SrAuSbTe3 (P21/m)

The starting structure is a calculated one from the Alexandria database (agm005036016).

Structure relaxed by HSE06 in our DFT code. Also run on that structure: rSCAN (VASP). Relaxed separately: r2SCAN (our DFT code) and the machine-learned potential MACE-MPA-0.

Computing times, on virtual CPUs of a shared AMD EPYC server
Method | k-points | One run
HSE06 (our DFT code) | 3×6×3 | 57 s on 6 CPUs
HSE06 (VASP) | 2×4×2 | not given
r2SCAN (our DFT code) | 3×6×3 | 1.9 min on 1 CPU
rSCAN (VASP) | 3×6×3 | not given
mTASK (VASP) | 3×6×3 | not given
HSE12 (VASP) | 2×4×2 | not given
MACE-MPA-0 | n/a | under 1 s on 1 CPU
One run is the wall time to compute the 12-atom cell from scratch, at fixed geometry with those k-points, plus any analysis of its bands, orbitals and charges, which differs between methods. Semilocal runs correct the energies, forces and stresses of HSE06 (VASP) for a coarse k-mesh, and a single run's time leaves them out.

Spin-orbit coupling is left out of the properties listed below, though the crystal holds Sb and Te.

data_SrAuSbTe3
_symmetry_space_group_name_H-M 'P21/m'
_symmetry_Int_Tables_number 11
_cell_length_a 8.98
_cell_length_b 4.422
_cell_length_c 9.746
_cell_angle_alpha 90
_cell_angle_beta 100.85
_cell_angle_gamma 90
loop_
_atom_site_label
_atom_site_fract_x
_atom_site_fract_y
_atom_site_fract_z
Sr1 0.1682 0.75 0.2621
Sb1 0.3363 0.25 0.8552
Te1 0.8883 0.25 0.117
Te2 0.4254 0.25 0.1622
Te3 0.2539 0.25 0.5244
Au1 0.0723 0.75 0.5828

Sb has 6 Te at 2.95 to 3.17 Å.

At 0 K, PBEsol in our DFT code finds no imaginary vibration at the zone centre.

Band gap (eV): HSE06 gives 0.74, r2SCAN gives 0.50, rSCAN gives 0.44
Formation energy (eV/atom): HSE06 gives −0.663, r2SCAN gives −0.673, MACE-MPA-0 gives −0.620
Volume per atom (Å³): HSE06 gives 31.67, r2SCAN gives 31.90, MACE-MPA-0 gives 32.74
Bulk modulus (GPa): MACE-MPA-0 gives 25
Harmonic-mean electron mass (m_e): r2SCAN gives 0.248
Shear modulus (GPa): MACE-MPA-0 gives 12

In HSE06 the gap is indirect; the valence edge is mainly Te p and Au d; the conduction edge is mainly Sb p. Local-orbital PBEsol in the program CP2K disagrees on the band gap, giving 0.17 eV.